Computed properties of Pt3NiSe8 (R-3m)

The starting structure is a calculated one from the Alexandria database (agm006022203).

How was it computed?
VASP relaxed the cell in r2SCAN+D3(BJ), with PBE PAW potentials (Ni, Se, Pt), a 450 eV cutoff, Gaussian smearing of 0.1 eV. That geometry also served for LDA (GPAW). A copy was also relaxed with rev-vdW-DF2 (VASP).

Computing times, on virtual CPUs of a shared AMD EPYC server
Method | k-points | One run
r2SCAN+D3(BJ) (VASP) | 6×6×6 | not given
r2SCAN+D3(BJ) (GPAW) | 6×6×6 | 5.3 min on 8 CPUs
rev-vdW-DF2 (VASP) | 6×6×6 | not given
LDA (GPAW) | 6×6×6 | 4 min on 4 CPUs
r2SCAN+rVV10 (VASP) | 6×6×6 | not given
OFR2 (VASP) | 6×6×6 | not given
PBEsol+DMFT (w2dynamics) | 6×6×6 | not given
One run is the wall time to compute the 12-atom cell from scratch, at fixed geometry with those k-points, plus any analysis of its bands, orbitals and charges, which differs between methods. DMFT's k-points and times are for primitive cells, which can have fewer atoms, and one run covers its bands and all the iterations of its loop.

The properties listed below are for a state with no moment on Ni. The density of states is a broadened average over interpolated bands, and can be 20% or more from the value at the Fermi level itself.

Where are the atoms?
The crystal is trigonal (R-3m). Its primitive cell in extended XYZ format, in Å:
12
Lattice="6.3189 -3.6483 0.0396 6.3189 3.6483 0.0396 -4.248 0 5.6094" pbc="T T T"
Ni 0 0 0
Se 2.027 0 1.305
Se 6.363 0 4.384
Se -0.027 0 4.298
Se 8.417 0 1.39
Se 3.096 -1.886 4.364
Se 5.293 1.886 1.325
Se 5.293 -1.886 1.325
Se 3.096 1.886 4.364
Pt 6.319 0 0.04
Pt 3.159 1.824 0.02
Pt 3.159 -1.824 0.02

What does the calculation predict?
Method | Formation energy (eV/atom) | Volume per atom (Å³) | Density of states within 0.4 eV of E_F (states/eV per atom)
r2SCAN+D3(BJ) | −0.389 | 21.65 | 0.20
rev-vdW-DF2 | −0.316 | 21.78 | 0.28
LDA | n/a | n/a | 0.27

It has no band gap in r2SCAN+D3(BJ), and the states at the Fermi level are mainly Se p and Ni d. The tight-binding model GFN1-xTB disagrees on the volume per atom, giving 17.76 Å³. Dynamical mean-field theory (PBEsol+DMFT in w2dynamics; U = 8.5 eV and J = 0.93 eV on Ni d; a static U of 3 eV on Se p) describes the paramagnet at 600 K. Such results depend on U and J, and some true Mott insulators stay metals. The paramagnet is a Fermi liquid. It has a mass enhancement of 1.1 and no large unscreened d moment.